Mg2SnSiO6 (R3)

This crystal was modelled from Mg2GeSiO6 (R3; itself made from MgGeO3 by substitution) by replacing Ge by Sn.

How was it computed?
Our DFT code relaxed the cell in PBEsol, with our DFT code's soft PAW datasets, plane waves to 420 eV, Gaussian smearing of 0.02 eV. That geometry also served for the hybrid HSE03 (our DFT code) and mBJ (VASP). A copy was also relaxed with the machine-learned potential MACE-MPA-0.

Computing times, on virtual CPUs of a shared Intel Xeon (Granite Rapids) server
Method | k-points | One run
PBEsol (our DFT code) | 7×7×7 | 82 s on 1 CPU
mBJ (VASP) | 7×7×7 | not given
HSE03 (our DFT code) | 4×4×4 | 3 min on 1 CPU
MACE-MPA-0 | n/a | 1.8 s on 1 CPU
One run is the wall time to compute the 10-atom cell from scratch, at fixed geometry with those k-points, plus any analysis of its bands, orbitals and charges, which differs between methods.

The HSE03 k-mesh misses a band edge, which was reached by a step of 0.10 eV along the PBEsol bands. In PBEsol, the valence edge lies off the points of symmetry and was only roughly located, which at times puts the hole mass 10% or more off.

What does the calculation predict?
Band gap (eV): PBEsol gives 3.54, HSE03 gives 5.08, mBJ gives 5.28
Formation energy (eV/atom): PBEsol gives −2.460, MACE-MPA-0 gives −2.507
Volume per atom (Å³): PBEsol gives 10.01, MACE-MPA-0 gives 10.35
Bulk modulus (GPa): PBEsol gives 166, MACE-MPA-0 gives 155
Harmonic-mean electron mass (m_e): PBEsol gives 0.374, mBJ gives 0.487
Harmonic-mean hole mass (m_e): PBEsol gives 2.17, mBJ gives 2.61

In PBEsol the gap is indirect; the valence edge is mainly O p; the conduction edge is mainly O s, Sn s and Mg s.

What is known of its stability?
At 0 K, PBEsol finds no imaginary vibration at the zone centre.

Where are the atoms?
Trigonal, R3 (No. 146, hexagonal axes), with a = 5.042 Å, c = 13.637 Å
O 9b (0.3917, 0.0457, 0.0908), 9b (0.3457, 0.2946, 0.2464)
Mg 3a (0, 0, 0.3568), 3a (0, 0, 0.6383)
Si 3a (0, 0, 0.8462)
Sn 3a (0, 0, 0.1470)

Mg has 6 O at 2.01 to 2.22 Å; Si has 6 O at 1.78 to 1.86 Å; Sn has 6 O at 2.02 to 2.12 Å.